Crystal record: Zr5In2Cd (I4/mmm)

This crystal was built from Ti5In2Sn (I4/mmm) by replacing Ti by Zr, then replacing Sn by Cd.

How was it computed?
We optimised the atoms and lattice with plane-wave r2SCAN in VASP, keeping the symmetry. For comparison we relaxed it with PBEsol (VASP) and the machine-learned potential PET-OMat-S.

Computing times, on virtual CPUs of a shared Intel Xeon server
Method | k-points | One run
r2SCAN (VASP) | 9×9×9 | 4.5 min on 4 CPUs
PBEsol (VASP) | 9×9×9 | 3.6 min on 2 CPUs
TM (VASP) | 9×9×9 | 10 min on 2 CPUs
PET-OMat-S | n/a | under 1 s on 1 CPU
One run is the wall time to compute the 8-atom cell from scratch, at fixed geometry with those k-points, plus any analysis of its bands, orbitals and charges, which differs between methods.

The density of states is a broadened average over interpolated bands, and can be 20% or more from the value at the Fermi level itself. The k-mesh alone can make changes of about 3% in the density of states, so its trend here is hardly resolved.

Where are the atoms?
The crystal is tetragonal, I4/mmm (No. 139), with a = 4.470 Å, c = 17.692 Å. Its sites are Zr 2a (0, 0, 0), 8g (0, 1/2, 0.1259); In 4e (0, 0, 0.2502); Cd 2b (0, 0, 1/2).

What does the calculation predict?
Property | Method and value
Formation energy (eV/atom) | r2SCAN gives −0.252, PBEsol gives −0.245, PET-OMat-S gives −0.198
Volume per atom (Å³) | r2SCAN gives 22.09, PBEsol gives 21.31, PET-OMat-S gives 22.32
Bulk modulus (GPa) | PET-OMat-S gives 92
Density of states at E_F (states/eV per atom) | r2SCAN gives 0.79, PBEsol gives 0.79

It has no band gap in r2SCAN, and the states at the Fermi level are mainly Zr d.

What is known of its stability?
At 0 K, PET-OMat-S finds no imaginary vibration in a supercell of 32 atoms.